Relaxed structures: TiCu

In TiCu, every Ti atom was replaced by Nb, Ta or W. Each began in the structure of TiCu, and the atoms and the lattice relaxed within its symmetry.

TaCu (P4/nmm), unstable to distortion according to a learned potential, relaxed in PBE (GPAW):
{"group": "P4/nmm", "origin": 2, "cell": {"a": 3.268, "c": 5.782}, "sites": [["Cu", "2c", 0.25, 0.25, 0.8919], ["Ta", "2c", 0.25, 0.25, 0.3601]]}

WCu (P4/nmm), relaxed in PBE (GPAW):
{"group": "P4/nmm", "origin": 2, "cell": {"a": 3.212, "c": 5.58}, "sites": [["Cu", "2c", 0.25, 0.25, 0.8959], ["W", "2c", 0.25, 0.25, 0.3784]]}

WCu (P4/nmm), held on the lattice of TiCu, relaxed in PBE (GPAW):
{"group": "P4/nmm", "origin": 2, "cell": {"a": 3.126, "c": 5.927}, "sites": [["Cu", "2c", 0.25, 0.25, 0.8963], ["W", "2c", 0.25, 0.25, 0.3797]]}
